Monoclinic Al2AsBr from first principles

This crystal was built from Ga2SbBr (Cm; itself made from GaTe by substitution) by replacing Ga by Al, then replacing Sb by As.

How was it computed?
We optimised the atoms and lattice with plane-wave PBE+D3(BJ), keeping the symmetry.

Computing times, on virtual CPUs of a shared Intel Xeon (Granite Rapids) server
Method | k-points | One run
PBE+D3(BJ) | 8×8×3 | 3.7 min on 1 CPU
One run is the wall time to compute the 12-atom cell from scratch, at fixed geometry with those k-points, plus any analysis of its bands, orbitals and charges, which differs between methods.

An atom moved by 1.0 Å as the cell relaxed, so its bonds may not be those that it was built with. A machine-learned potential finds that this structure, once disturbed, distorts and gains at least 42 meV per atom. The density of states is a broadened average over interpolated bands, and can be 20% or more from the value at the Fermi level itself. The orbitals' densities at the program's own Fermi level add up to more than the PBE+D3(BJ) density of states. Two such values in three are over 10% too low, and some by half. The formation energy's elemental references include the Br2 molecule.

Where are the atoms?
The crystal is monoclinic (Cm). Its primitive cell in POSCAR format:
Al2AsBr
1.0
0 -3.9348 0
-8.3496 1.9674 0.4192
3.3579 0 -10.0694
Al Br As
6 3 3
Direct
0.0616 0.1231 0.4036
0.7317 0.4633 0.476
0.3342 0.6683 0.4779
0.7369 0.4738 0.724
0.5803 0.1606 0.0566
0.4239 0.8479 0.8943
0.1768 0.3536 0.0569
0.9057 0.8115 0.3503
0.4614 0.9228 0.6823
0.8518 0.7036 0.9383
0.1455 0.2909 0.6451
0.5903 0.1806 0.2945

What does the calculation predict?
Method | Formation energy (eV/atom) | Volume per atom (Å³) | Density of states within 0.4 eV of E_F (states/eV per atom)
PBE+D3(BJ) | −0.321 | 27.11 | 0.15

It has no band gap in PBE+D3(BJ), and the states at the Fermi level are mainly Al p and As p.